Relaxed structures: In3P2Sb

In In3P2Sb, every In atom was replaced by Al or Ga. Each began in the structure of In3P2Sb, and the atoms and the lattice relaxed within its symmetry.

In3P2Sb (P3m1), relaxed in r2SCAN+D3(BJ) (VASP):
{"group": "P3m1", "cell": {"a": 4.302, "c": 10.599}, "sites": [["In", "1a", 0, 0, 0.3144], ["In", "1b", "1/3", "2/3", 0], ["In", "1c", "2/3", "1/3", 0.6877], ["P", "1b", "1/3", "2/3", 0.2412], ["P", "1c", "2/3", "1/3", 0.927], ["Sb", "1a", 0, 0, 0.5798]]}

Al3P2Sb (P3m1), relaxed in LDA (VASP):
{"group": "P3m1", "cell": {"a": 4.002, "c": 9.858}, "sites": [["Al", "1a", 0, 0, 0.3121], ["Al", "1b", "1/3", "2/3", 0.0003], ["Al", "1c", "2/3", "1/3", 0.6897], ["P", "1b", "1/3", "2/3", 0.2401], ["P", "1c", "2/3", "1/3", 0.9285], ["Sb", "1a", 0, 0, 0.5793]]}

Al3P2Sb (P3m1), relaxed in r2SCAN+D3(BJ) (VASP):
{"group": "P3m1", "cell": {"a": 4.011, "c": 9.879}, "sites": [["Al", "1a", 0, 0, 0.3122], ["Al", "1b", "1/3", "2/3", 0.0004], ["Al", "1c", "2/3", "1/3", 0.6897], ["P", "1b", "1/3", "2/3", 0.2399], ["P", "1c", "2/3", "1/3", 0.9283], ["Sb", "1a", 0, 0, 0.5796]]}

Ga3P2Sb (P3m1), relaxed in LDA (VASP):
{"group": "P3m1", "cell": {"a": 3.973, "c": 9.758}, "sites": [["Ga", "1a", 0, 0, 0.3124], ["Ga", "1b", "1/3", "2/3", 0.0002], ["Ga", "1c", "2/3", "1/3", 0.6892], ["P", "1b", "1/3", "2/3", 0.2406], ["P", "1c", "2/3", "1/3", 0.9271], ["Sb", "1a", 0, 0, 0.5806]]}

Ga3P2Sb (P3m1), held on the lattice of In3P2Sb, relaxed in LDA (VASP):
{"group": "P3m1", "cell": {"a": 4.267, "c": 10.508}, "sites": [["Ga", "1a", 0, 0, 0.3125], ["Ga", "1b", "1/3", "2/3", 0.0001], ["Ga", "1c", "2/3", "1/3", 0.6891], ["P", "1b", "1/3", "2/3", 0.2379], ["P", "1c", "2/3", "1/3", 0.924], ["Sb", "1a", 0, 0, 0.5863]]}

Ga3P2Sb (P3m1), held on the lattice of In3P2Sb, relaxed in r2SCAN+D3(BJ) (VASP):
{"group": "P3m1", "cell": {"a": 4.302, "c": 10.598}, "sites": [["Ga", "1a", 0, 0, 0.3148], ["Ga", "1b", "1/3", "2/3", 0.0001], ["Ga", "1c", "2/3", "1/3", 0.6875], ["P", "1b", "1/3", "2/3", 0.2375], ["P", "1c", "2/3", "1/3", 0.9231], ["Sb", "1a", 0, 0, 0.587]]}
